Relaxed structures: BaCaHf2O6

In BaCaHf2O6, a fraction x of the Hf atoms was replaced by Sn. Every composition used one cell of 10 atoms with 2 of these sites, and the atoms and the lattice relaxed.

BaCaHf2O6 (I-42m), unstable to distortion according to a learned potential, relaxed in PBEsol (GPAW):
{"group": "I-42m", "cell": {"a": 5.725, "c": 8.318}, "sites": [["Ba", "2b", 0, 0, 0.5], ["Ca", "2a", 0, 0, 0], ["Hf", "4d", 0, 0.5, 0.25], ["O", "4c", 0, 0.5, 0], ["O", "8i", 0.1927, 0.1927, 0.7718]]}

BaCaSn2O6 (I-42m), unstable to distortion according to a learned potential, relaxed in PBEsol (GPAW) (doubtful):
{"group": "I-42m", "cell": {"a": 5.673, "c": 8.256}, "sites": [["Ba", "2b", 0, 0, 0.5], ["Ca", "2a", 0, 0, 0], ["O", "4c", 0, 0.5, 0], ["O", "8i", 0.1933, 0.1933, 0.7718], ["Sn", "4d", 0, 0.5, 0.25]]}
